La5LuO9 (P3m1)

This crystal was derived from La5YO9 (P3m1; itself made from La2O3 by substitution) by replacing Y by Lu.

Method
The geometry is from PBE (VASP, 520 eV cutoff) under symmetry constraints. Single-point runs followed with the hybrid HSE06@PBE (GPAW) and r2SCAN+rVV10 (VASP). Values from the machine-learned potential MACE-MPA-0+D3(BJ) follow a separate relaxation.

Computing times, on virtual CPUs of a shared server
Method | k-points | One run
PBE (VASP) | 8×8×2 | not given
r2SCAN+rVV10 (VASP) | 8×8×2 | not given
HSE06@PBE (GPAW) | 5×5×1 | 6.8 min on 8 CPUs
MACE-MPA-0+D3(BJ) | n/a | under 1 s on 1 CPU
One run is the wall time to compute the 15-atom cell from scratch, at fixed geometry with those k-points, plus any analysis of its bands, orbitals and charges, which differs between methods.

Structure
The crystal is trigonal (P3m1). Its primitive cell in POSCAR format:
La5LuO9
1.0
0 3.3687 1.9449
0 -3.3687 1.9449
18.3475 0 0
O Lu La
9 1 5
Direct
0.6667 0.3333 0.1147
0.3333 0.6667 0.2132
0 0 0.9912
0.6667 0.3333 0.4568
0.3333 0.6667 0.5555
0 0 0.3336
0.6667 0.3333 0.776
0.3333 0.6667 0.871
0 0 0.6738
0.3333 0.6667 0.7519
0.6667 0.3333 0.2532
0.3333 0.6667 0.0803
0.6667 0.3333 0.5955
0.3333 0.6667 0.4225
0.6667 0.3333 0.911

La has 7 O at 2.33 to 2.78 Å; Lu has 7 O at 2.19 to 2.66 Å.

Properties
Property | Method and value
Band gap (eV) | PBE gives 3.70, HSE06@PBE gives 5.81, r2SCAN+rVV10 gives 4.12
Formation energy (eV/atom) | PBE gives −3.422, MACE-MPA-0+D3(BJ) gives −3.681
Volume per atom (Å³) | PBE gives 16.03, MACE-MPA-0+D3(BJ) gives 15.50
Harmonic-mean electron mass (m_e) | PBE gives 2.062

In PBE the gap is indirect; the valence edge is mainly O p; the conduction edge is mainly La d and La f.

Stability
At 0 K, MACE-MPA-0+D3(BJ) finds almost no stiffness against one strain.